Relaxed structures: AuAl2

In AuAl2, every Al atom was replaced by Ga, In or Sb. Each began in the structure of AuAl2, and the atoms and the lattice relaxed within its symmetry.

AuGa2 (Fm-3m), relaxed in AM05 (Quantum ESPRESSO):
{"group": "Fm-3m", "cell": {"a": 6.08}, "sites": [["Au", "4a", 0, 0, 0], ["Ga", "8c", 0.25, 0.25, 0.25]]}

AuSb2 (Fm-3m), unstable to distortion according to a learned potential, relaxed in AM05 (Quantum ESPRESSO):
{"group": "Fm-3m", "cell": {"a": 6.775}, "sites": [["Au", "4a", 0, 0, 0], ["Sb", "8c", 0.25, 0.25, 0.25]]}

AuSb2 (Fm-3m), held on the lattice of AuAl2, relaxed in PBEsol (VASP):
{"group": "Fm-3m", "cell": {"a": 6.0}, "sites": [["Au", "4a", 0, 0, 0], ["Sb", "8c", 0.25, 0.25, 0.25]]}

AuSb2 (Fm-3m), held on the lattice of AuAl2, relaxed in AM05 (Quantum ESPRESSO):
{"group": "Fm-3m", "cell": {"a": 6.0}, "sites": [["Au", "4a", 0, 0, 0], ["Sb", "8c", 0.25, 0.25, 0.25]]}
